Relaxed structures: W3Fe5

Hydrostatic pressure was applied to W3Fe5. The atoms and the lattice relaxed at each pressure.

W3Fe5 (P4/mmm), spin-polarized, relaxed in LDA (VASP):
{"group": "P4/mmm", "cell": {"a": 2.938, "c": 11.318}, "sites": [["Fe", "1b", 0, 0, 0.5], ["Fe", "2g", 0, 0, 0.2418], ["Fe", "2h", 0.5, 0.5, 0.1268], ["W", "1a", 0, 0, 0], ["W", "2h", 0.5, 0.5, 0.3667]]}

W3Fe5 (P4/mmm), at 1.5 GPa, spin-polarized, relaxed in r2SCAN (our DFT code):
{"group": "P4/mmm", "cell": {"a": 2.986, "c": 11.677}, "sites": [["Fe", "1b", 0, 0, 0.5], ["Fe", "2g", 0, 0, 0.2424], ["Fe", "2h", 0.5, 0.5, 0.1283], ["W", "1a", 0, 0, 0], ["W", "2h", 0.5, 0.5, 0.3699]]}

W3Fe5 (P4/mmm), at 1.5 GPa, spin-polarized, relaxed in PBEsol (our DFT code):
{"group": "P4/mmm", "cell": {"a": 2.953, "c": 11.501}, "sites": [["Fe", "1b", 0, 0, 0.5], ["Fe", "2g", 0, 0, 0.2414], ["Fe", "2h", 0.5, 0.5, 0.1277], ["W", "1a", 0, 0, 0], ["W", "2h", 0.5, 0.5, 0.3678]]}

W3Fe5 (P4/mmm), at 1.5 GPa, spin-polarized, relaxed in LDA (VASP):
{"group": "P4/mmm", "cell": {"a": 2.933, "c": 11.297}, "sites": [["Fe", "1b", 0, 0, 0.5], ["Fe", "2g", 0, 0, 0.2417], ["Fe", "2h", 0.5, 0.5, 0.1268], ["W", "1a", 0, 0, 0], ["W", "2h", 0.5, 0.5, 0.3667]]}

W3Fe5 (P4/mmm), at 3 GPa, spin-polarized, relaxed in r2SCAN (our DFT code):
{"group": "P4/mmm", "cell": {"a": 2.98, "c": 11.652}, "sites": [["Fe", "1b", 0, 0, 0.5], ["Fe", "2g", 0, 0, 0.2422], ["Fe", "2h", 0.5, 0.5, 0.1283], ["W", "1a", 0, 0, 0], ["W", "2h", 0.5, 0.5, 0.3698]]}

W3Fe5 (P4/mmm), at 3 GPa, spin-polarized, relaxed in PBEsol (our DFT code):
{"group": "P4/mmm", "cell": {"a": 2.947, "c": 11.482}, "sites": [["Fe", "1b", 0, 0, 0.5], ["Fe", "2g", 0, 0, 0.2413], ["Fe", "2h", 0.5, 0.5, 0.1278], ["W", "1a", 0, 0, 0], ["W", "2h", 0.5, 0.5, 0.3678]]}

W3Fe5 (P4/mmm), at 3 GPa, spin-polarized, relaxed in LDA (VASP):
{"group": "P4/mmm", "cell": {"a": 2.929, "c": 11.275}, "sites": [["Fe", "1b", 0, 0, 0.5], ["Fe", "2g", 0, 0, 0.2417], ["Fe", "2h", 0.5, 0.5, 0.1269], ["W", "1a", 0, 0, 0], ["W", "2h", 0.5, 0.5, 0.3667]]}

W3Fe5 (P4/mmm), at 4.5 GPa, spin-polarized, relaxed in r2SCAN (our DFT code):
{"group": "P4/mmm", "cell": {"a": 2.974, "c": 11.629}, "sites": [["Fe", "1b", 0, 0, 0.5], ["Fe", "2g", 0, 0, 0.2421], ["Fe", "2h", 0.5, 0.5, 0.1284], ["W", "1a", 0, 0, 0], ["W", "2h", 0.5, 0.5, 0.3698]]}

W3Fe5 (P4/mmm), at 4.5 GPa, spin-polarized, relaxed in PBEsol (our DFT code):
{"group": "P4/mmm", "cell": {"a": 2.941, "c": 11.464}, "sites": [["Fe", "1b", 0, 0, 0.5], ["Fe", "2g", 0, 0, 0.2412], ["Fe", "2h", 0.5, 0.5, 0.1278], ["W", "1a", 0, 0, 0], ["W", "2h", 0.5, 0.5, 0.3677]]}

W3Fe5 (P4/mmm), at 4.5 GPa, spin-polarized, relaxed in LDA (VASP):
{"group": "P4/mmm", "cell": {"a": 2.925, "c": 11.253}, "sites": [["Fe", "1b", 0, 0, 0.5], ["Fe", "2g", 0, 0, 0.2416], ["Fe", "2h", 0.5, 0.5, 0.1269], ["W", "1a", 0, 0, 0], ["W", "2h", 0.5, 0.5, 0.3667]]}

W3Fe5 (P4/mmm), at 4.5 GPa, spin-polarized, relaxed in HSE06 (our DFT code):
{"group": "P4/mmm", "cell": {"a": 2.998, "c": 11.757}, "sites": [["Fe", "1b", 0, 0, 0.5], ["Fe", "2g", 0, 0, 0.2432], ["Fe", "2h", 0.5, 0.5, 0.1281], ["W", "1a", 0, 0, 0], ["W", "2h", 0.5, 0.5, 0.371]]}
